Relaxed structures: Mg3Pt12Au

In Mg3Pt12Au, one Mg atom in 6 (site 1 of 2) was replaced by Li or Zn. All runs used one cell of 32 atoms, in which the atoms and the lattice relaxed.

Mg3Pt12Au (P4/mmm), relaxed in r2SCAN (our DFT code):
{"group": "P4/mmm", "cell": {"a": 3.947, "c": 15.734}, "sites": [["Au", "1b", 0, 0, 0.5], ["Mg", "1a", 0, 0, 0], ["Mg", "2g", 0, 0, 0.2478], ["Pt", "1c", 0.5, 0.5, 0], ["Pt", "1d", 0.5, 0.5, 0.5], ["Pt", "2h", 0.5, 0.5, 0.2475], ["Pt", "4i", 0, 0.5, 0.1237], ["Pt", "4i", 0, 0.5, 0.371]]}

Mg3Pt12Au (P4/mmm), relaxed in PBEsol (our DFT code):
{"group": "P4/mmm", "cell": {"a": 3.929, "c": 15.642}, "sites": [["Au", "1b", 0, 0, 0.5], ["Mg", "1a", 0, 0, 0], ["Mg", "2g", 0, 0, 0.2478], ["Pt", "1c", 0.5, 0.5, 0], ["Pt", "1d", 0.5, 0.5, 0.5], ["Pt", "2h", 0.5, 0.5, 0.248], ["Pt", "4i", 0, 0.5, 0.1239], ["Pt", "4i", 0, 0.5, 0.3716]]}

Mg3Pt12Au (P4/mmm), relaxed in BEEF-vdW (VASP):
{"group": "P4/mmm", "cell": {"a": 4.007, "c": 15.961}, "sites": [["Au", "1b", 0, 0, 0.5], ["Mg", "1a", 0, 0, 0], ["Mg", "2g", 0, 0, 0.248], ["Pt", "1c", 0.5, 0.5, 0], ["Pt", "1d", 0.5, 0.5, 0.5], ["Pt", "2h", 0.5, 0.5, 0.2474], ["Pt", "4i", 0, 0.5, 0.1238], ["Pt", "4i", 0, 0.5, 0.3708]]}

Mg3Pt12Au (P4/mmm), relaxed in HSE06 (our DFT code):
{"group": "P4/mmm", "cell": {"a": 3.942, "c": 15.663}, "sites": [["Au", "1b", 0, 0, 0.5], ["Mg", "1a", 0, 0, 0], ["Mg", "2g", 0, 0, 0.2476], ["Pt", "1c", 0.5, 0.5, 0], ["Pt", "1d", 0.5, 0.5, 0.5], ["Pt", "2h", 0.5, 0.5, 0.2473], ["Pt", "4i", 0, 0.5, 0.1237], ["Pt", "4i", 0, 0.5, 0.3709]]}

Li substituting for Mg (site 1 of 2) in Mg3Pt12Au (P4/mmm), 1 in 6, relaxed in r2SCAN (our DFT code):
{"group": "I4/mmm", "cell": {"a": 5.569, "c": 31.421}, "sites": [["Au", "4e", 0, 0, 0.2499], ["Li", "2a", 0, 0, 0], ["Mg", "2b", 0, 0, 0.5], ["Mg", "4e", 0, 0, 0.1238], ["Mg", "4e", 0, 0, 0.377], ["Pt", "4c", 0, 0.5, 0], ["Pt", "4d", 0, 0.5, 0.25], ["Pt", "8g", 0, 0.5, 0.123], ["Pt", "16m", 0.2487, 0.2487, 0.061], ["Pt", "16m", 0.2498, 0.2498, 0.3149]]}

Li substituting for Mg (site 1 of 2) in Mg3Pt12Au (P4/mmm), 1 in 6, relaxed in PBEsol (our DFT code):
{"group": "I4/mmm", "cell": {"a": 5.541, "c": 31.236}, "sites": [["Au", "4e", 0, 0, 0.2499], ["Li", "2a", 0, 0, 0], ["Mg", "2b", 0, 0, 0.5], ["Mg", "4e", 0, 0, 0.1238], ["Mg", "4e", 0, 0, 0.3771], ["Pt", "4c", 0, 0.5, 0], ["Pt", "4d", 0, 0.5, 0.25], ["Pt", "8g", 0, 0.5, 0.1233], ["Pt", "16m", 0.2485, 0.2485, 0.061], ["Pt", "16m", 0.2498, 0.2498, 0.3145]]}

Li substituting for Mg (site 1 of 2) in Mg3Pt12Au (P4/mmm), 1 in 6, relaxed in BEEF-vdW (VASP):
{"group": "I4/mmm", "cell": {"a": 5.654, "c": 31.853}, "sites": [["Au", "4e", 0, 0, 0.2499], ["Li", "2a", 0, 0, 0], ["Mg", "2b", 0, 0, 0.5], ["Mg", "4e", 0, 0, 0.1238], ["Mg", "4e", 0, 0, 0.3771], ["Pt", "4c", 0, 0.5, 0], ["Pt", "4d", 0, 0.5, 0.25], ["Pt", "8g", 0, 0.5, 0.123], ["Pt", "16m", 0.2487, 0.2487, 0.061], ["Pt", "16m", 0.2498, 0.2498, 0.315]]}

Li substituting for Mg (site 1 of 2) in Mg3Pt12Au (P4/mmm), 1 in 6, relaxed in HSE06 (our DFT code):
{"group": "I4/mmm", "cell": {"a": 5.558, "c": 31.316}, "sites": [["Au", "4e", 0, 0, 0.2499], ["Li", "2a", 0, 0, 0], ["Mg", "2b", 0, 0, 0.5], ["Mg", "4e", 0, 0, 0.1237], ["Mg", "4e", 0, 0, 0.3769], ["Pt", "4c", 0, 0.5, 0], ["Pt", "4d", 0, 0.5, 0.25], ["Pt", "8g", 0, 0.5, 0.1229], ["Pt", "16m", 0.2488, 0.2488, 0.061], ["Pt", "16m", 0.2499, 0.2499, 0.3149]]}

Zn substituting for Mg (site 1 of 2) in Mg3Pt12Au (P4/mmm), 1 in 6, relaxed in r2SCAN (our DFT code):
{"group": "I4/mmm", "cell": {"a": 5.576, "c": 31.443}, "sites": [["Au", "4e", 0, 0, 0.2499], ["Mg", "2b", 0, 0, 0.5], ["Mg", "4e", 0, 0, 0.124], ["Mg", "4e", 0, 0, 0.377], ["Pt", "4c", 0, 0.5, 0], ["Pt", "4d", 0, 0.5, 0.25], ["Pt", "8g", 0, 0.5, 0.1234], ["Pt", "16m", 0.2485, 0.2485, 0.0613], ["Pt", "16m", 0.2496, 0.2496, 0.3147], ["Zn", "2a", 0, 0, 0]]}

Zn substituting for Mg (site 1 of 2) in Mg3Pt12Au (P4/mmm), 1 in 6, relaxed in PBEsol (our DFT code):
{"group": "I4/mmm", "cell": {"a": 5.549, "c": 31.254}, "sites": [["Au", "4e", 0, 0, 0.2499], ["Mg", "2b", 0, 0, 0.5], ["Mg", "4e", 0, 0, 0.124], ["Mg", "4e", 0, 0, 0.3769], ["Pt", "4c", 0, 0.5, 0], ["Pt", "4d", 0, 0.5, 0.25], ["Pt", "8g", 0, 0.5, 0.1236], ["Pt", "16m", 0.2485, 0.2485, 0.0614], ["Pt", "16m", 0.2497, 0.2497, 0.3143], ["Zn", "2a", 0, 0, 0]]}

Zn substituting for Mg (site 1 of 2) in Mg3Pt12Au (P4/mmm), 1 in 6, relaxed in BEEF-vdW (VASP):
{"group": "I4/mmm", "cell": {"a": 5.661, "c": 31.889}, "sites": [["Au", "4e", 0, 0, 0.2499], ["Mg", "2b", 0, 0, 0.5], ["Mg", "4e", 0, 0, 0.1241], ["Mg", "4e", 0, 0, 0.3771], ["Pt", "4c", 0, 0.5, 0], ["Pt", "4d", 0, 0.5, 0.25], ["Pt", "8g", 0, 0.5, 0.1234], ["Pt", "16m", 0.2486, 0.2486, 0.0614], ["Pt", "16m", 0.2496, 0.2496, 0.3148], ["Zn", "2a", 0, 0, 0]]}

Zn substituting for Mg (site 1 of 2) in Mg3Pt12Au (P4/mmm), 1 in 6, relaxed in HSE06 (our DFT code):
{"group": "I4/mmm", "cell": {"a": 5.569, "c": 31.309}, "sites": [["Au", "4e", 0, 0, 0.2499], ["Mg", "2b", 0, 0, 0.5], ["Mg", "4e", 0, 0, 0.1239], ["Mg", "4e", 0, 0, 0.377], ["Pt", "4c", 0, 0.5, 0], ["Pt", "4d", 0, 0.5, 0.25], ["Pt", "8g", 0, 0.5, 0.1233], ["Pt", "16m", 0.2488, 0.2488, 0.0614], ["Pt", "16m", 0.2497, 0.2497, 0.3147], ["Zn", "2a", 0, 0, 0]]}
